Relaxed structures: Ba2BiTaO6

A uniaxial stress strained Ba2BiTaO6 along [0001]. Positive strain is tensile. The atoms and the rest of the lattice relaxed, so that the only stress is the imposed one.

Ba2BiTaO6 (R-3), -1% uniaxial strain along [0001], relaxed in PBEsol (VASP):
{"group": "R-3", "cell": {"a": 6.105, "c": 14.502}, "sites": [["Ba", "6c", 0, 0, 0.2517], ["Bi", "3a", 0, 0, 0], ["O", "18f", 0.0311, 0.5723, 0.2455], ["Ta", "3b", 0, 0, 0.5]]}

Ba2BiTaO6 (R-3), +1% uniaxial strain along [0001], relaxed in PBEsol (VASP):
{"group": "R-3", "cell": {"a": 6.07, "c": 14.795}, "sites": [["Ba", "6c", 0, 0, 0.2509], ["Bi", "3a", 0, 0, 0], ["O", "18f", 0.0289, 0.5683, 0.2443], ["Ta", "3b", 0, 0, 0.5]]}

Ba2BiTaO6 (R-3), +2% uniaxial strain along [0001], relaxed in PBEsol (VASP):
{"group": "R-3", "cell": {"a": 6.052, "c": 14.941}, "sites": [["Ba", "6c", 0, 0, 0.2501], ["Bi", "3a", 0, 0, 0], ["O", "18f", 0.0277, 0.4615, 0.2437], ["Ta", "3b", 0, 0, 0.5]]}

Ba2BiTaO6 (R-3), +2% uniaxial strain along [0001], other dimensions held, relaxed in PBEsol (VASP):
{"group": "R-3", "cell": {"a": 6.088, "c": 14.941}, "sites": [["Ba", "6c", 0, 0, 0.2506], ["Bi", "3a", 0, 0, 0], ["O", "18f", 0.0287, 0.4622, 0.2438], ["Ta", "3b", 0, 0, 0.5]]}
